Relaxed structures: Mg4La2PtCu

In Mg4La2PtCu, one Cu atom in 4 was replaced by Mn, Co or Zn. All runs used one cell of 32 atoms, in which the atoms and the lattice relaxed.

Mn substituting for Cu in Mg4La2PtCu (Amm2), 1 in 4, relaxed in r2SCAN:
{"group": "Cmm2", "cell": {"a": 8.678, "b": 16.585, "c": 10.402}, "sites": [["Cu", "2a", 0, 0, 0.1723], ["Cu", "4d", 0.2495, 0, 0.6697], ["La", "2a", 0, 0, 0.8803], ["La", "2b", 0, 0.5, 0.9165], ["La", "4c", 0.25, 0.25, 0.4998], ["La", "4d", 0.2344, 0.5, 0.3763], ["La", "4e", 0, 0.253, 0.9979], ["Mg", "4e", 0, 0.0957, 0.5893], ["Mg", "4e", 0, 0.1531, 0.2863], ["Mg", "4e", 0, 0.3494, 0.2767], ["Mg", "4e", 0, 0.4036, 0.6039], ["Mg", "8f", 0.2455, 0.0989, 0.0945], ["Mg", "8f", 0.2475, 0.1526, 0.7839], ["Mn", "2b", 0, 0.5, 0.129], ["Pt", "4c", 0.25, 0.25, 0.2155], ["Pt", "4e", 0, 0.2493, 0.7129]]}

Mn substituting for Cu in Mg4La2PtCu (Amm2), 1 in 4, relaxed in PBEsol:
{"group": "Cmm2", "cell": {"a": 8.571, "b": 16.487, "c": 10.269}, "sites": [["Cu", "2a", 0, 0, 0.1723], ["Cu", "4d", 0.2498, 0, 0.6696], ["La", "2a", 0, 0, 0.8786], ["La", "2b", 0, 0.5, 0.9136], ["La", "4c", 0.25, 0.25, 0.501], ["La", "4d", 0.2335, 0.5, 0.3747], ["La", "4e", 0, 0.2534, 0.9998], ["Mg", "4e", 0, 0.0955, 0.5872], ["Mg", "4e", 0, 0.1525, 0.2886], ["Mg", "4e", 0, 0.3499, 0.2795], ["Mg", "4e", 0, 0.4034, 0.6008], ["Mg", "8f", 0.245, 0.0987, 0.0926], ["Mg", "8f", 0.248, 0.152, 0.7864], ["Mn", "2b", 0, 0.5, 0.1316], ["Pt", "4c", 0.25, 0.25, 0.2148], ["Pt", "4e", 0, 0.2491, 0.7125]]}

Co substituting for Cu in Mg4La2PtCu (Amm2), 1 in 4, relaxed in r2SCAN:
{"group": "Cmm2", "cell": {"a": 8.734, "b": 16.487, "c": 10.353}, "sites": [["Co", "2b", 0, 0.5, 0.129], ["Cu", "2a", 0, 0, 0.1711], ["Cu", "4d", 0.2498, 0, 0.67], ["La", "2a", 0, 0, 0.8811], ["La", "2b", 0, 0.5, 0.9101], ["La", "4c", 0.25, 0.25, 0.4985], ["La", "4d", 0.2398, 0.5, 0.3786], ["La", "4e", 0, 0.2505, 0.9987], ["Mg", "4e", 0, 0.0964, 0.5905], ["Mg", "4e", 0, 0.1527, 0.2862], ["Mg", "4e", 0, 0.3493, 0.2781], ["Mg", "4e", 0, 0.4035, 0.6002], ["Mg", "8f", 0.2477, 0.0978, 0.0954], ["Mg", "8f", 0.249, 0.1526, 0.7838], ["Pt", "4c", 0.25, 0.25, 0.2152], ["Pt", "4e", 0, 0.2496, 0.7142]]}

Co substituting for Cu in Mg4La2PtCu (Amm2), 1 in 4, relaxed in PBEsol:
{"group": "Cmm2", "cell": {"a": 8.595, "b": 16.431, "c": 10.238}, "sites": [["Co", "2b", 0, 0.5, 0.1354], ["Cu", "2a", 0, 0, 0.1707], ["Cu", "4d", 0.2499, 0.5, 0.6697], ["La", "2a", 0, 0, 0.8794], ["La", "2b", 0, 0.5, 0.9069], ["La", "4c", 0.25, 0.25, 0.5002], ["La", "4d", 0.2376, 0.5, 0.3758], ["La", "4e", 0, 0.2506, 0.0004], ["Mg", "4e", 0, 0.0962, 0.5882], ["Mg", "4e", 0, 0.1519, 0.2884], ["Mg", "4e", 0, 0.3495, 0.2807], ["Mg", "4e", 0, 0.4032, 0.5976], ["Mg", "8f", 0.2478, 0.0978, 0.0932], ["Mg", "8f", 0.2494, 0.152, 0.7864], ["Pt", "4c", 0.25, 0.25, 0.2144], ["Pt", "4e", 0, 0.2493, 0.7135]]}

Zn substituting for Cu in Mg4La2PtCu (Amm2), 1 in 4, relaxed in r2SCAN:
{"group": "Cmm2", "cell": {"a": 8.916, "b": 16.354, "c": 10.346}, "sites": [["Cu", "2a", 0, 0, 0.1688], ["Cu", "4d", 0.2493, 0, 0.6698], ["La", "2a", 0, 0, 0.8829], ["La", "2b", 0, 0.5, 0.8762], ["La", "4c", 0.25, 0.25, 0.4971], ["La", "4d", 0.245, 0, 0.3868], ["La", "4e", 0, 0.251, 0.9964], ["Mg", "4e", 0, 0.0982, 0.5952], ["Mg", "4e", 0, 0.1532, 0.2818], ["Mg", "4e", 0, 0.3454, 0.2851], ["Mg", "4e", 0, 0.4023, 0.5919], ["Mg", "8f", 0.248, 0.0978, 0.0928], ["Mg", "8f", 0.2496, 0.1532, 0.7825], ["Pt", "4c", 0.25, 0.25, 0.214], ["Pt", "4e", 0, 0.2506, 0.7144], ["Zn", "2b", 0, 0.5, 0.1743]]}

Zn substituting for Cu in Mg4La2PtCu (Amm2), 1 in 4, relaxed in PBEsol:
{"group": "Cmm2", "cell": {"a": 8.763, "b": 16.296, "c": 10.244}, "sites": [["Cu", "2a", 0, 0, 0.1688], ["Cu", "4d", 0.2492, 0, 0.6695], ["La", "2a", 0, 0, 0.8807], ["La", "2b", 0, 0.5, 0.8751], ["La", "4c", 0.25, 0.25, 0.4993], ["La", "4d", 0.2447, 0, 0.3846], ["La", "4e", 0, 0.2512, 0.9985], ["Mg", "4e", 0, 0.0982, 0.5927], ["Mg", "4e", 0, 0.1529, 0.285], ["Mg", "4e", 0, 0.3459, 0.2879], ["Mg", "4e", 0, 0.4026, 0.5898], ["Mg", "8f", 0.2472, 0.098, 0.0903], ["Mg", "8f", 0.2495, 0.1528, 0.7854], ["Pt", "4c", 0.25, 0.25, 0.2132], ["Pt", "4e", 0, 0.2507, 0.7134], ["Zn", "2b", 0, 0.5, 0.1733]]}
